Relaxed structures: InGa2N3

In InGa2N3, every N atom was replaced by P or Sb. Each began in the structure of InGa2N3, and the atoms and the lattice relaxed within its symmetry.

InGa2N3 (C222), relaxed in PBEsol:
{"group": "C222", "cell": {"a": 4.657, "b": 13.941, "c": 4.672}, "sites": [["Ga", "2b", 0, 0.5, 0], ["Ga", "2d", 0, 0, 0.5], ["Ga", "4h", 0, 0.3371, 0.5], ["In", "4g", 0, 0.165, 0], ["N", "4k", 0.25, 0.25, 0.7144], ["N", "8l", 0.2352, 0.4228, 0.2617]]}

InGa2P3 (C222), relaxed in PBEsol:
{"group": "C222", "cell": {"a": 5.58, "b": 16.733, "c": 5.596}, "sites": [["Ga", "2b", 0, 0.5, 0], ["Ga", "2d", 0, 0, 0.5], ["Ga", "4h", 0, 0.3366, 0.5], ["In", "4g", 0, 0.1663, 0], ["P", "4k", 0.25, 0.25, 0.7229], ["P", "8l", 0.2395, 0.421, 0.2573]]}
